Relaxed structures: CaPtGa6

In CaPtGa6, every Pt atom was replaced by Co or Ir. Each began in the structure of CaPtGa6, and the atoms and the lattice relaxed within its symmetry.

CaPtGa6 (P4/mmm), relaxed in r2SCAN (VASP):
{"group": "P4/mmm", "cell": {"a": 4.257, "c": 8.294}, "sites": [["Ca", "1a", 0, 0, 0], ["Ga", "2h", 0.5, 0.5, 0.1465], ["Ga", "4i", 0, 0.5, 0.327], ["Pt", "1b", 0, 0, 0.5]]}

CaPtGa6 (P4/mmm), relaxed in PBEsol (GPAW):
{"group": "P4/mmm", "cell": {"a": 4.236, "c": 8.388}, "sites": [["Ca", "1a", 0, 0, 0], ["Ga", "2h", 0.5, 0.5, 0.1451], ["Ga", "4i", 0, 0.5, 0.3273], ["Pt", "1b", 0, 0, 0.5]]}

CaPtGa6 (P4/mmm), relaxed in MS-PBEl (VASP):
{"group": "P4/mmm", "cell": {"a": 4.268, "c": 8.331}, "sites": [["Ca", "1a", 0, 0, 0], ["Ga", "2h", 0.5, 0.5, 0.1469], ["Ga", "4i", 0, 0.5, 0.3282], ["Pt", "1b", 0, 0, 0.5]]}

CaCoGa6 (P4/mmm), relaxed in PBEsol (GPAW):
{"group": "P4/mmm", "cell": {"a": 4.106, "c": 8.366}, "sites": [["Ca", "1a", 0, 0, 0], ["Co", "1b", 0, 0, 0.5], ["Ga", "2h", 0.5, 0.5, 0.1457], ["Ga", "4i", 0, 0.5, 0.3414]]}

CaCoGa6 (P4/mmm), relaxed in MS-PBEl (VASP):
{"group": "P4/mmm", "cell": {"a": 4.14, "c": 8.33}, "sites": [["Ca", "1a", 0, 0, 0], ["Co", "1b", 0, 0, 0.5], ["Ga", "2h", 0.5, 0.5, 0.1476], ["Ga", "4i", 0, 0.5, 0.342]]}

CaIrGa6 (P4/mmm), relaxed in PBEsol (GPAW):
{"group": "P4/mmm", "cell": {"a": 4.217, "c": 8.415}, "sites": [["Ca", "1a", 0, 0, 0], ["Ga", "2h", 0.5, 0.5, 0.1444], ["Ga", "4i", 0, 0.5, 0.3321], ["Ir", "1b", 0, 0, 0.5]]}

CaIrGa6 (P4/mmm), relaxed in MS-PBEl (VASP):
{"group": "P4/mmm", "cell": {"a": 4.249, "c": 8.351}, "sites": [["Ca", "1a", 0, 0, 0], ["Ga", "2h", 0.5, 0.5, 0.1469], ["Ga", "4i", 0, 0.5, 0.3342], ["Ir", "1b", 0, 0, 0.5]]}
